HfTiSe4 (R-3m)

HfTiSe4 was built from HfTiO4 (R-3m; itself made from HfO2 by substitution) by replacing O by Se.

PBEsol: plane-wave DFT (VASP), gave the structure

Computing times, on virtual CPUs of a shared server
Method | k-points | One run
PBEsol (VASP) | 10×10×10 | 2.5 min on 4 CPUs
One run is the wall time to compute the 6-atom cell from scratch, at fixed geometry with those k-points, plus any analysis of its bands, orbitals and charges, which differs between methods.

The cell's proportions changed by 34% as it relaxed. A machine-learned potential finds that this structure, once disturbed, distorts and gains at least 277 meV per atom. The density of states is a broadened average over interpolated bands, and can be 20% or more from the value at the Fermi level itself.

Method | Formation energy (eV/atom) | Volume per atom (Å³) | Density of states at E_F (states/eV per atom)
PBEsol | −0.903 | 19.91 | 0.55

It has no band gap in PBEsol. The machine-learned potential SevenNet-0 has no result, as it relaxes the crystal to another structure.

data_HfTiSe4
_symmetry_space_group_name_H-M 'R-3m'
_symmetry_Int_Tables_number 166
_cell_length_a 4.865
_cell_length_b 4.865
_cell_length_c 17.483
_cell_angle_alpha 90
_cell_angle_beta 90
_cell_angle_gamma 120
loop_
_atom_site_label
_atom_site_fract_x
_atom_site_fract_y
_atom_site_fract_z
Se1 0 0 0.1525
Se2 0 0 0.3554
Ti1 0 0 0.5
Hf1 0 0 0